Relaxed structures: Hf4C2SiSn

In Hf4C2SiSn, every Hf atom was replaced by Ti or Nb. Each began in the structure of Hf4C2SiSn, and the atoms and the lattice relaxed within its symmetry.

Hf4C2SiSn (P-6m2), relaxed in PBEsol:
{"group": "P-6m2", "cell": {"a": 3.271, "c": 13.85}, "sites": [["C", "2h", "1/3", "2/3", 0.261], ["Hf", "2g", 0, 0, 0.1724], ["Hf", "2i", "2/3", "1/3", 0.3523], ["Si", "1b", 0, 0, 0.5], ["Sn", "1e", "2/3", "1/3", 0]]}

Nb4C2SiSn (P-6m2), held on the lattice of Hf4C2SiSn, relaxed in r2SCAN:
{"group": "P-6m2", "cell": {"a": 3.302, "c": 13.875}, "sites": [["C", "2h", "1/3", "2/3", 0.2672], ["Nb", "2g", 0, 0, 0.1839], ["Nb", "2i", "2/3", "1/3", 0.355], ["Si", "1b", 0, 0, 0.5], ["Sn", "1e", "2/3", "1/3", 0]]}

Nb4C2SiSn (P-6m2), held on the lattice of Hf4C2SiSn, relaxed in PBEsol:
{"group": "P-6m2", "cell": {"a": 3.271, "c": 13.85}, "sites": [["C", "2h", "1/3", "2/3", 0.2665], ["Nb", "2g", 0, 0, 0.1829], ["Nb", "2i", "2/3", "1/3", 0.3536], ["Si", "1b", 0, 0, 0.5], ["Sn", "1e", "2/3", "1/3", 0]]}
